Relaxed structures: ZrTi3O8

Biaxial strain was applied to ZrTi3O8 in the (001) plane. Positive strain is tensile. Indices refer to the conventional cell of the ordered crystal (C2/m). On the tetragonal axes of the simpler crystal in which Ti and Zr aren't told apart, (001) is of the type {100}. The atoms and the rest of the lattice relaxed, so that the only stress is the imposed one.

ZrTi3O8 (C2/m), unstable to distortion according to a learned potential, relaxed in LDA (Quantum ESPRESSO):
{"group": "C2/m", "cell": {"a": 9.191, "b": 6.012, "c": 4.629, "beta": 90.5}, "sites": [["O", "4i", 0.152, 0.5, 0.6755], ["O", "4i", 0.1552, 0, 0.7007], ["O", "8j", 0.1011, 0.2344, 0.1996], ["Ti", "2a", 0, 0, 0], ["Ti", "4f", 0.25, 0.25, 0.5], ["Zr", "2b", 0, 0.5, 0]]}

ZrTi3O8 (C2/m), -2% biaxial strain in the (001) plane, relaxed in LDA (Quantum ESPRESSO):
{"group": "C2/m", "cell": {"a": 9.007, "b": 5.891, "c": 4.743, "beta": 90.37}, "sites": [["O", "4i", 0.1452, 0.5, 0.6653], ["O", "4i", 0.1492, 0, 0.6901], ["O", "8j", 0.1076, 0.2341, 0.1895], ["Ti", "2a", 0, 0, 0], ["Ti", "4f", 0.25, 0.25, 0.5], ["Zr", "2b", 0, 0.5, 0]]}

ZrTi3O8 (C2/m), -1% biaxial strain in the (001) plane, relaxed in LDA (Quantum ESPRESSO):
{"group": "C2/m", "cell": {"a": 9.099, "b": 5.952, "c": 4.688, "beta": 90.43}, "sites": [["O", "4i", 0.1488, 0.5, 0.6705], ["O", "4i", 0.1524, 0, 0.6956], ["O", "8j", 0.1042, 0.2342, 0.1947], ["Ti", "2a", 0, 0, 0], ["Ti", "4f", 0.25, 0.25, 0.5], ["Zr", "2b", 0, 0.5, 0]]}

ZrTi3O8 (C2/m), +1% biaxial strain in the (001) plane, relaxed in LDA (Quantum ESPRESSO):
{"group": "C2/m", "cell": {"a": 9.283, "b": 6.072, "c": 4.57, "beta": 90.56}, "sites": [["O", "4i", 0.1548, 0.5, 0.6799], ["O", "4i", 0.1575, 0, 0.7052], ["O", "8j", 0.0986, 0.2346, 0.2037], ["Ti", "2a", 0, 0, 0], ["Ti", "4f", 0.25, 0.25, 0.5], ["Zr", "2b", 0, 0.5, 0]]}

ZrTi3O8 (C2/m), +2% biaxial strain in the (001) plane, relaxed in LDA (Quantum ESPRESSO):
{"group": "C2/m", "cell": {"a": 9.375, "b": 6.132, "c": 4.511, "beta": 90.61}, "sites": [["O", "4i", 0.1568, 0.5, 0.6831], ["O", "4i", 0.159, 0, 0.7084], ["O", "8j", 0.0969, 0.2348, 0.2066], ["Ti", "2a", 0, 0, 0], ["Ti", "4f", 0.25, 0.25, 0.5], ["Zr", "2b", 0, 0.5, 0]]}

ZrTi3O8 (C2/m), +2% biaxial strain in the (001) plane, other dimensions held, relaxed in LDA (Quantum ESPRESSO):
{"group": "C2/m", "cell": {"a": 9.375, "b": 6.132, "c": 4.629, "beta": 90.51}, "sites": [["O", "4i", 0.1547, 0.5, 0.6786], ["O", "4i", 0.1573, 0, 0.702], ["O", "8j", 0.0988, 0.2347, 0.2012], ["Ti", "2a", 0, 0, 0], ["Ti", "4f", 0.25, 0.25, 0.5], ["Zr", "2b", 0, 0.5, 0]]}
